Relaxed structures: Li2CuO2

Films of Li2CuO2 with (010) faces were cut to different thicknesses. Each has the bulk's composition, and bare surfaces. The in-plane lattice was held at the bulk's, and all atoms relaxed.

Li2CuO2 (Immm), relaxed in PBEsol (VASP):
{"group": "Immm", "cell": {"a": 2.883, "b": 3.691, "c": 9.148}, "sites": [["Cu", "2d", 0, 0.5, 0], ["Li", "4j", 0, 0.5, 0.2955], ["O", "4i", 0, 0, 0.3572]]}

Li2CuO2 (Immm), relaxed in PBE (SIESTA):
{"group": "Immm", "cell": {"a": 2.93, "b": 3.759, "c": 9.323}, "sites": [["Cu", "2d", 0, 0.5, 0], ["Li", "4j", 0, 0.5, 0.2971], ["O", "4i", 0, 0, 0.3564]]}

The (010) surface of Li2CuO2 (Immm), 3.7 Å film, relaxed in PBEsol (VASP):
10
Lattice="9.1469 0 0 0 2.8836 0 0 0 14.8406" pbc="T T F"
Li 2.48 0 6.497
Li 6.667 0 6.497
Cu 0 0 6.569
O 1.298 1.442 6.617
O 7.849 1.442 6.617
O 3.275 0 8.224
O 5.872 0 8.224
Li 2.093 1.442 8.344
Cu 4.573 1.442 8.272
Li 7.054 1.442 8.344

The (010) surface of Li2CuO2 (Immm), 3.7 Å film, relaxed in PBE (SIESTA):
10
Lattice="9.3193 0 0 0 2.9326 0 0 0 14.8406" pbc="T T F"
Li 2.534 0 6.471
Li 6.785 0 6.471
Cu 0 0 6.554
O 1.33 1.466 6.611
O 7.99 1.466 6.611
O 3.33 0 8.23
O 5.989 0 8.23
Cu 4.66 1.466 8.286
Li 2.125 1.466 8.37
Li 7.194 1.466 8.37

The (010) surface of Li2CuO2 (Immm), 5.5 Å film, relaxed in PBEsol (VASP):
15
Lattice="9.1469 0 0 0 2.8836 0 0 0 16.6813" pbc="T T F"
Cu 0 0 6.434
Li 2.502 0 6.548
Li 6.645 0 6.548
O 1.305 1.442 6.497
O 7.842 1.442 6.497
O 3.248 0 8.341
O 5.899 0 8.341
Li 1.819 1.442 8.341
Cu 4.573 1.442 8.341
Li 7.328 1.442 8.341
Li 2.502 0 10.134
Li 6.645 0 10.134
Cu 0 0 10.247
O 1.305 1.442 10.185
O 7.842 1.442 10.185

The (010) surface of Li2CuO2 (Immm), 5.5 Å film, relaxed in PBE (SIESTA):
15
Lattice="9.3193 0 0 0 2.9326 0 0 0 16.6813" pbc="T T F"
Cu 0 0 6.383
Li 2.562 0 6.512
Li 6.758 0 6.512
O 1.342 1.466 6.466
O 7.977 1.466 6.466
O 3.306 0 8.341
O 6.013 0 8.341
Li 1.821 1.466 8.341
Cu 4.66 1.466 8.341
Li 7.498 1.466 8.341
Li 2.562 0 10.169
Li 6.758 0 10.169
O 1.342 1.466 10.215
O 7.977 1.466 10.215
Cu 0 0 10.298

The (010) surface of Li2CuO2 (Immm), 7.4 Å film, relaxed in PBEsol (VASP):
20
Lattice="9.1469 0 0 0 2.8836 0 0 0 18.5219" pbc="T T F"
Cu 0 0 6.464
Li 2.49 0 6.534
Li 6.657 0 6.534
O 1.296 1.442 6.523
O 7.851 1.442 6.523
O 3.255 0 8.282
O 5.892 0 8.282
Cu 4.573 1.442 8.287
Li 1.841 1.442 8.373
Li 7.306 1.442 8.373
Li 2.733 0 10.149
Li 6.414 0 10.149
Cu 0 0 10.235
O 1.318 1.442 10.239
O 7.829 1.442 10.239
O 3.277 0 11.999
O 5.87 0 11.999
Li 2.083 1.442 11.988
Li 7.064 1.442 11.988
Cu 4.573 1.442 12.058

The (010) surface of Li2CuO2 (Immm), 7.4 Å film, relaxed in PBE (SIESTA):
20
Lattice="9.3193 0 0 0 2.9326 0 0 0 18.5219" pbc="T T F"
Cu 0 0 6.402
Li 2.547 0 6.482
Li 6.773 0 6.482
O 1.33 1.466 6.48
O 7.989 1.466 6.48
O 3.311 0 8.262
O 6.008 0 8.262
Cu 4.66 1.466 8.257
Li 1.854 1.466 8.36
Li 7.465 1.466 8.36
Li 2.806 0 10.162
Li 6.514 0 10.162
Cu 0 0 10.264
O 1.349 1.466 10.26
O 7.971 1.466 10.26
O 3.329 0 12.042
O 5.99 0 12.042
Li 2.113 1.466 12.04
Li 7.206 1.466 12.04
Cu 4.66 1.466 12.119
